Computed properties of AlVSi2S2 (P4mm)

AlVSi2S2 was modelled from ScVSi2S2 (P4mm; itself made from ZrSiSe by substitution) by replacing Sc by Al.

How was it computed?
Structure relaxed by PBE in the program VASP. Relaxed separately: the machine-learned potential SevenNet-l3i5.

Computing times, on virtual CPUs of a shared server
Method | k-points | One run
PBE (VASP) | 11×11×5 | 48 s on 1 CPU
revTPSS (VASP) | 11×11×5 | 2.7 min on 1 CPU
SevenNet-l3i5 | n/a | under 1 s on 1 CPU
One run is the wall time to compute the 6-atom cell from scratch, at fixed geometry with those k-points, plus any analysis of its bands, orbitals and charges, which differs between methods.

A machine-learned potential finds that this structure, once disturbed, distorts and gains at least 79 meV per atom. The density of states is a broadened average over interpolated bands, and can be 20% or more from the value at the Fermi level itself. The formation energy's elemental references include the S8 molecule.

Where are the atoms?
data_AlVSi2S2
_symmetry_space_group_name_H-M 'P4mm'
_symmetry_Int_Tables_number 99
_cell_length_a 3.41
_cell_length_b 3.41
_cell_length_c 7.687
_cell_angle_alpha 90
_cell_angle_beta 90
_cell_angle_gamma 90
loop_
_atom_site_label
_atom_site_fract_x
_atom_site_fract_y
_atom_site_fract_z
Si1 0 0.5 0.9863
S1 0.5 0.5 0.3857
S2 0 0 0.6266
Al1 0 0 0.2953
V1 0.5 0.5 0.7199

What is known of its stability?
At 0 K, SevenNet-l3i5 finds no imaginary vibration in a supercell of 24 atoms.

What does the calculation predict?
Property | Method and value
Formation energy (eV/atom) | PBE gives −0.289, SevenNet-l3i5 gives −0.403
Volume per atom (Å³) | PBE gives 14.90, SevenNet-l3i5 gives 14.63
Bulk modulus (GPa) | SevenNet-l3i5 gives 89
Density of states at E_F (states/eV per atom) | PBE gives 0.58

It has no band gap in PBE, and the states at the Fermi level are mainly V d.